Relaxed structures: Ca2MgAu3Al4

In Ca2MgAu3Al4, one Al atom in 12 (site 1 of 3) was replaced by Ga, In or Pb. All runs used one cell of 30 atoms, in which the atoms and the lattice relaxed.

Ca2MgAu3Al4 (C222), relaxed in r2SCAN:
{"group": "C222", "cell": {"a": 6.065, "b": 6.071, "c": 11.155}, "sites": [["Al", "2c", 0, 0.5, 0.5], ["Al", "2d", 0, 0, 0.5], ["Al", "4k", 0.25, 0.25, 0.8536], ["Au", "2b", 0, 0.5, 0], ["Au", "4k", 0.25, 0.25, 0.6292], ["Ca", "4k", 0.25, 0.25, 0.2567], ["Mg", "2a", 0, 0, 0]]}

Ca2MgAu3Al4 (started in C222), relaxed in PBEsol (doubtful: it relaxed to a cell whose proportions differ from the given one's by over 8%):
{"group": "P-4m2", "cell": {"a": 4.253, "c": 11.187}, "sites": [["Al", "1c", 0.5, 0.5, 0.5], ["Al", "1d", 0, 0, 0.5], ["Al", "2g", 0, 0.5, 0.8529], ["Au", "1b", 0.5, 0.5, 0], ["Au", "2g", 0, 0.5, 0.6301], ["Ca", "2g", 0, 0.5, 0.2575], ["Mg", "1a", 0, 0, 0]]}

Ca2MgAu3Al4 (C222), relaxed in r2SCAN+SOC:
{"group": "C222", "cell": {"a": 6.049, "b": 6.054, "c": 11.132}, "sites": [["Al", "2c", 0, 0.5, 0.5], ["Al", "2d", 0, 0, 0.5], ["Al", "4k", 0.25, 0.25, 0.1468], ["Au", "2b", 0, 0.5, 0], ["Au", "4k", 0.25, 0.25, 0.371], ["Ca", "4k", 0.25, 0.25, 0.7428], ["Mg", "2a", 0, 0, 0]]}

Ca2MgAu3Al4 (C222), relaxed in HSE06:
{"group": "C222", "cell": {"a": 6.093, "b": 6.097, "c": 11.168}, "sites": [["Al", "2c", 0, 0.5, 0.5], ["Al", "2d", 0, 0, 0.5], ["Al", "4k", 0.25, 0.25, 0.8534], ["Au", "2b", 0, 0.5, 0], ["Au", "4k", 0.25, 0.25, 0.6287], ["Ca", "4k", 0.25, 0.25, 0.2565], ["Mg", "2a", 0, 0, 0]]}

Ga substituting for Al (site 1 of 3) in Ca2MgAu3Al4 (C222), 1 in 12, relaxed in r2SCAN:
{"group": "C222", "cell": {"a": 6.072, "b": 18.204, "c": 11.15}, "sites": [["Al", "2d", 0, 0, 0.5], ["Al", "4h", 0, 0.1669, 0.5], ["Al", "4h", 0, 0.333, 0.5], ["Al", "4k", 0.25, 0.25, 0.8538], ["Al", "8l", 0.2489, 0.0835, 0.1461], ["Au", "2b", 0, 0.5, 0], ["Au", "4g", 0, 0.1666, 0], ["Au", "4k", 0.25, 0.25, 0.6294], ["Au", "8l", 0.2472, 0.0842, 0.37], ["Ca", "4k", 0.25, 0.25, 0.2563], ["Ca", "8l", 0.2486, 0.417, 0.7424], ["Ga", "2c", 0, 0.5, 0.5], ["Mg", "2a", 0, 0, 0], ["Mg", "4g", 0, 0.3334, 0]]}

Ga substituting for Al (site 1 of 3) in Ca2MgAu3Al4 (C222), 1 in 12, relaxed in PBEsol (doubtful: it relaxed to a cell whose proportions differ from the given one's by over 8%):
{"group": "C222", "cell": {"a": 6.014, "b": 18.044, "c": 11.186}, "sites": [["Al", "2d", 0, 0, 0.5], ["Al", "4h", 0, 0.1669, 0.5], ["Al", "4h", 0, 0.3332, 0.5], ["Al", "4k", 0.25, 0.25, 0.853], ["Al", "8l", 0.2489, 0.0835, 0.1467], ["Au", "2b", 0, 0.5, 0], ["Au", "4g", 0, 0.1667, 0], ["Au", "4k", 0.25, 0.25, 0.6303], ["Au", "8l", 0.2472, 0.0842, 0.369], ["Ca", "4k", 0.25, 0.25, 0.2572], ["Ca", "8l", 0.2486, 0.417, 0.7416], ["Ga", "2c", 0, 0.5, 0.5], ["Mg", "2a", 0, 0, 0], ["Mg", "4g", 0, 0.3333, 0]]}

Ga substituting for Al (site 1 of 3) in Ca2MgAu3Al4 (C222), 1 in 12, relaxed in r2SCAN+SOC:
{"group": "C222", "cell": {"a": 6.052, "b": 18.172, "c": 11.126}, "sites": [["Al", "2d", 0, 0, 0.5], ["Al", "4h", 0, 0.1669, 0.5], ["Al", "4h", 0, 0.3329, 0.5], ["Al", "4k", 0.25, 0.25, 0.8534], ["Al", "8l", 0.249, 0.0835, 0.1464], ["Au", "2b", 0, 0.5, 0], ["Au", "4g", 0, 0.1666, 0], ["Au", "4k", 0.25, 0.25, 0.6292], ["Au", "8l", 0.2473, 0.0842, 0.3702], ["Ca", "4k", 0.25, 0.25, 0.2569], ["Ca", "8l", 0.2486, 0.417, 0.7418], ["Ga", "2c", 0, 0.5, 0.5], ["Mg", "2a", 0, 0, 0], ["Mg", "4g", 0, 0.3334, 0]]}

Ga substituting for Al (site 1 of 3) in Ca2MgAu3Al4 (C222), 1 in 12, relaxed in HSE06:
{"group": "C222", "cell": {"a": 6.098, "b": 18.287, "c": 11.17}, "sites": [["Al", "2d", 0, 0, 0.5], ["Al", "4h", 0, 0.167, 0.5], ["Al", "4h", 0, 0.3331, 0.5], ["Al", "4k", 0.25, 0.25, 0.8536], ["Al", "8l", 0.2489, 0.0835, 0.1461], ["Au", "2b", 0, 0.5, 0], ["Au", "4g", 0, 0.1667, 0], ["Au", "4k", 0.25, 0.25, 0.6289], ["Au", "8l", 0.2469, 0.0843, 0.3704], ["Ca", "4k", 0.25, 0.25, 0.2561], ["Ca", "8l", 0.2486, 0.4169, 0.7428], ["Ga", "2c", 0, 0.5, 0.5], ["Mg", "2a", 0, 0, 0], ["Mg", "4g", 0, 0.3333, 0]]}

In substituting for Al (site 1 of 3) in Ca2MgAu3Al4 (C222), 1 in 12, relaxed in r2SCAN:
{"group": "C222", "cell": {"a": 6.098, "b": 18.312, "c": 11.199}, "sites": [["Al", "2d", 0, 0, 0.5], ["Al", "4h", 0, 0.1691, 0.5], ["Al", "4h", 0, 0.3319, 0.5], ["Al", "4k", 0.25, 0.25, 0.8545], ["Al", "8l", 0.2491, 0.0837, 0.1437], ["Au", "2b", 0, 0.5, 0], ["Au", "4g", 0, 0.1668, 0], ["Au", "4k", 0.25, 0.25, 0.6309], ["Au", "8l", 0.2358, 0.0882, 0.3659], ["Ca", "4k", 0.25, 0.25, 0.2549], ["Ca", "8l", 0.2494, 0.4163, 0.7459], ["In", "2c", 0, 0.5, 0.5], ["Mg", "2a", 0, 0, 0], ["Mg", "4g", 0, 0.3325, 0]]}

In substituting for Al (site 1 of 3) in Ca2MgAu3Al4 (C222), 1 in 12, relaxed in PBEsol (doubtful: it relaxed to a cell whose proportions differ from the given one's by over 8%):
{"group": "C222", "cell": {"a": 6.041, "b": 18.148, "c": 11.23}, "sites": [["Al", "2d", 0, 0, 0.5], ["Al", "4h", 0, 0.1689, 0.5], ["Al", "4h", 0, 0.3322, 0.5], ["Al", "4k", 0.25, 0.25, 0.8537], ["Al", "8l", 0.2488, 0.0838, 0.1443], ["Au", "2b", 0, 0.5, 0], ["Au", "4g", 0, 0.1669, 0], ["Au", "4k", 0.25, 0.25, 0.6315], ["Au", "8l", 0.2355, 0.0882, 0.3649], ["Ca", "4k", 0.25, 0.25, 0.2556], ["Ca", "8l", 0.2485, 0.4164, 0.745], ["In", "2c", 0, 0.5, 0.5], ["Mg", "2a", 0, 0, 0], ["Mg", "4g", 0, 0.3325, 0]]}

In substituting for Al (site 1 of 3) in Ca2MgAu3Al4 (C222), 1 in 12, relaxed in r2SCAN+SOC:
{"group": "C222", "cell": {"a": 6.079, "b": 18.273, "c": 11.176}, "sites": [["Al", "2d", 0, 0, 0.5], ["Al", "4h", 0, 0.1689, 0.5], ["Al", "4h", 0, 0.3319, 0.5], ["Al", "4k", 0.25, 0.25, 0.854], ["Al", "8l", 0.2488, 0.0838, 0.144], ["Au", "2b", 0, 0.5, 0], ["Au", "4g", 0, 0.167, 0], ["Au", "4k", 0.25, 0.25, 0.6304], ["Au", "8l", 0.2361, 0.0881, 0.366], ["Ca", "4k", 0.25, 0.25, 0.2555], ["Ca", "8l", 0.2491, 0.4163, 0.7454], ["In", "2c", 0, 0.5, 0.5], ["Mg", "2a", 0, 0, 0], ["Mg", "4g", 0, 0.3325, 0]]}

In substituting for Al (site 1 of 3) in Ca2MgAu3Al4 (C222), 1 in 12, relaxed in HSE06:
{"group": "C222", "cell": {"a": 6.124, "b": 18.399, "c": 11.215}, "sites": [["Al", "2d", 0, 0, 0.5], ["Al", "4h", 0, 0.1692, 0.5], ["Al", "4h", 0, 0.3319, 0.5], ["Al", "4k", 0.25, 0.25, 0.8546], ["Al", "8l", 0.249, 0.0837, 0.1439], ["Au", "2b", 0, 0.5, 0], ["Au", "4g", 0, 0.1669, 0], ["Au", "4k", 0.25, 0.25, 0.6306], ["Au", "8l", 0.2357, 0.0883, 0.3665], ["Ca", "4k", 0.25, 0.25, 0.2547], ["Ca", "8l", 0.2493, 0.4163, 0.7462], ["In", "2c", 0, 0.5, 0.5], ["Mg", "2a", 0, 0, 0], ["Mg", "4g", 0, 0.3326, 0]]}

Pb substituting for Al (site 1 of 3) in Ca2MgAu3Al4 (C222), 1 in 12, relaxed in r2SCAN:
{"group": "C222", "cell": {"a": 6.092, "b": 18.264, "c": 11.329}, "sites": [["Al", "2d", 0, 0, 0.5], ["Al", "4h", 0, 0.169, 0.5], ["Al", "4h", 0, 0.3304, 0.5], ["Al", "4k", 0.25, 0.25, 0.8535], ["Al", "8l", 0.2479, 0.0845, 0.142], ["Au", "2b", 0, 0.5, 0], ["Au", "4g", 0, 0.1671, 0], ["Au", "4k", 0.25, 0.25, 0.6315], ["Au", "8l", 0.2275, 0.0904, 0.3614], ["Ca", "4k", 0.25, 0.25, 0.2544], ["Ca", "8l", 0.2475, 0.4164, 0.7472], ["Mg", "2a", 0, 0, 0], ["Mg", "4g", 0, 0.3312, 0], ["Pb", "2c", 0, 0.5, 0.5]]}

Pb substituting for Al (site 1 of 3) in Ca2MgAu3Al4 (C222), 1 in 12, relaxed in PBEsol (doubtful: it relaxed to a cell whose proportions differ from the given one's by over 8%):
{"group": "C222", "cell": {"a": 5.967, "b": 17.899, "c": 11.592}, "sites": [["Al", "2d", 0, 0, 0.5], ["Al", "4h", 0, 0.1683, 0.5], ["Al", "4h", 0, 0.3304, 0.5], ["Al", "4k", 0.25, 0.25, 0.8514], ["Al", "8l", 0.2471, 0.0846, 0.1443], ["Au", "2b", 0, 0.5, 0], ["Au", "4g", 0, 0.1667, 0], ["Au", "4k", 0.25, 0.25, 0.6343], ["Au", "8l", 0.2273, 0.0902, 0.3582], ["Ca", "4k", 0.25, 0.25, 0.2558], ["Ca", "8l", 0.2455, 0.4168, 0.7452], ["Mg", "2a", 0, 0, 0], ["Mg", "4g", 0, 0.3314, 0], ["Pb", "2c", 0, 0.5, 0.5]]}

Pb substituting for Al (site 1 of 3) in Ca2MgAu3Al4 (C222), 1 in 12, relaxed in r2SCAN+SOC:
{"group": "C222", "cell": {"a": 6.077, "b": 18.235, "c": 11.287}, "sites": [["Al", "2d", 0, 0, 0.5], ["Al", "4h", 0, 0.1689, 0.5], ["Al", "4h", 0, 0.3302, 0.5], ["Al", "4k", 0.25, 0.25, 0.8533], ["Al", "8l", 0.2481, 0.0845, 0.1424], ["Au", "2b", 0, 0.5, 0], ["Au", "4g", 0, 0.1671, 0], ["Au", "4k", 0.25, 0.25, 0.6313], ["Au", "8l", 0.2287, 0.0902, 0.362], ["Ca", "4k", 0.25, 0.25, 0.2548], ["Ca", "8l", 0.2481, 0.4163, 0.7467], ["Mg", "2a", 0, 0, 0], ["Mg", "4g", 0, 0.3313, 0], ["Pb", "2c", 0, 0.5, 0.5]]}

Pb substituting for Al (site 1 of 3) in Ca2MgAu3Al4 (C222), 1 in 12, relaxed in HSE06:
{"group": "C222", "cell": {"a": 6.119, "b": 18.339, "c": 11.34}, "sites": [["Al", "2d", 0, 0, 0.5], ["Al", "4h", 0, 0.1689, 0.5], ["Al", "4h", 0, 0.3306, 0.5], ["Al", "4k", 0.25, 0.25, 0.8532], ["Al", "8l", 0.2475, 0.0848, 0.142], ["Au", "2b", 0, 0.5, 0], ["Au", "4g", 0, 0.1672, 0], ["Au", "4k", 0.25, 0.25, 0.6308], ["Au", "8l", 0.2279, 0.0901, 0.3619], ["Ca", "4k", 0.25, 0.25, 0.2544], ["Ca", "8l", 0.247, 0.4165, 0.7475], ["Mg", "2a", 0, 0, 0], ["Mg", "4g", 0, 0.331, 0], ["Pb", "2c", 0, 0.5, 0.5]]}
